Computed properties of Zr8Cu2AsP (P422)

This crystal was modelled from Zr4CuP (P4/mcc) by making a 1 + 1 superlattice of P and As (001) planes.

The geometry is from r2SCAN (VASP, 500 eV cutoff) under symmetry constraints. Single-point runs followed with optB86b-vdW (VASP). Values from PBEsol (GPAW) and the machine-learned potential PET-OMat-S follow a separate relaxation.

Computing times, on virtual CPUs of a shared Intel Xeon server
Method | k-points | One run
r2SCAN (VASP) | 7×5×5 | not given
r2SCAN (GPAW) | 7×5×5 | 5.5 min on 8 CPUs
PBEsol (GPAW) | 7×5×5 | 3.7 min on 4 CPUs
optB86b-vdW (VASP) | 7×5×5 | not given
SCAN (VASP) | 7×5×5 | not given
MS-B86bl (VASP) | 7×5×5 | not given
PET-OMat-S | n/a | under 1 s on 1 CPU
One run is the wall time to compute the 12-atom cell from scratch, at fixed geometry with those k-points, plus any analysis of its bands, orbitals and charges, which differs between methods.

The formation energy's elemental references include orthorhombic P. The density of states is a broadened average over interpolated bands, and can be 20% or more from the value at the Fermi level itself. The k-mesh alone can make changes of about 3% in the density of states, so its trend here is hardly resolved.

Method | Formation energy (eV/atom) | Volume per atom (Å³) | Bulk modulus (GPa) | Density of states within 0.4 eV of E_F (states/eV per atom)
r2SCAN | −0.584 | 19.22 | n/a | 0.84
PBEsol | −0.583 | 18.56 | n/a | 0.90
PET-OMat-S | −0.517 | 19.25 | 111 | n/a
optB86b-vdW | n/a | n/a | n/a | 0.93

It has no band gap in r2SCAN, and the states at the Fermi level are mainly Zr d.

At 0 K, PET-OMat-S finds no imaginary vibration in a supercell of 24 atoms.

{"space_group": "P422 (No. 89)", "abc_angstrom": [6.515, 6.515, 5.433], "angles": [90, 90, 90], "sites": [["As", "1c", 0.5, 0.5, 0], ["P", "1d", 0.5, 0.5, 0.5], ["Cu", "1a", 0, 0, 0], ["Cu", "1b", 0, 0, 0.5], ["Zr", "8p", 0.3442, 0.1568, 0.2554]]}